Tetragonal RuRhPt2Al4 from first principles

The starting structure is that of RuAl (Pm-3m), with 1/2 of the Ru replaced by Pt and 1/4 of the Ru replaced by Rh in one ordered arrangement.

The geometry is from r2SCAN (our DFT code, 500 eV cutoff) under symmetry constraints. Values from the hybrid HSE06 (our DFT code), PBEsol (our DFT code) and the machine-learned potential PET-OMat-S follow a separate relaxation.

Computing times, on virtual CPUs of a shared AMD EPYC server
Method | k-points | One run
r2SCAN (our DFT code) | 13×13×4 | 1.8 min on 1 CPU
r2SCAN (VASP) | 13×13×4 | not given
PBEsol (our DFT code) | 13×13×4 | 56 s on 1 CPU
r2SCAN+SOC (our DFT code) | 13×13×4 | 1.7 min on 2 CPUs
HSE06 (our DFT code) | 11×11×3 | 62 s on 6 CPUs
PET-OMat-S | n/a | under 1 s on 1 CPU
PBEsol+DMFT (w2dynamics) | 12×12×4 | not given
One run is the wall time to compute the 8-atom cell from scratch, at fixed geometry with those k-points, plus any analysis of its bands, orbitals and charges, which differs between methods. DMFT's k-points and times are for primitive cells, which can have fewer atoms, and one run covers its bands and all the iterations of its loop.

HSE06 tends to make a metal's bands too wide and its moments too large, so a GGA is often nearer to measurement. The density of states is a broadened average over interpolated bands, and can be 20% or more from the value at the Fermi level itself.

The crystal is tetragonal (P4mm). Its primitive cell in JSON:
{"lattice_angstrom": [[3.0716, 0.0, 0.0], [0.0, 3.0716, 0.0], [0.0, 0.0, 11.6759]], "species": ["Al", "Al", "Al", "Al", "Ru", "Rh", "Pt", "Pt"], "fractional": [[0.0, 0.0, 0.99], [0.0, 0.0, 0.2493], [0.0, 0.0, 0.506], [0.0, 0.0, 0.7549], [0.5, 0.5, 0.8751], [0.5, 0.5, 0.623], [0.5, 0.5, 0.1269], [0.5, 0.5, 0.3747]]}

Property | r2SCAN | HSE06 | PBEsol | PET-OMat-S
Formation energy (eV/atom) | −1.011 | −1.158 | −0.940 | −0.943
Volume per atom (Å³) | 13.77 | 13.68 | 13.69 | 14.09
Bulk modulus (GPa) | n/a | n/a | 210 | 189
Density of states at E_F (states/eV per atom) | 0.27 | 0.19 | 0.29 | n/a
Shear modulus (GPa) | n/a | n/a | 78 | 80
Highest phonon at Γ (cm⁻¹) | n/a | n/a | 404 | 401

It has no band gap in r2SCAN. It has none in HSE06 either. Dynamical mean-field theory (PBEsol+DMFT in w2dynamics; U = 4.5 eV and J = 0.67 eV on Rh d; U = 4.7 eV and J = 0.62 eV on Ru d) describes the paramagnet at 600 K. Such results depend on U and J. The paramagnet is a Fermi liquid. It has a mass enhancement of 1.1 and no large unscreened d moment.

At 0 K, PBEsol finds an imaginary vibration in a supercell of 256 atoms, which may only come from too few k-points.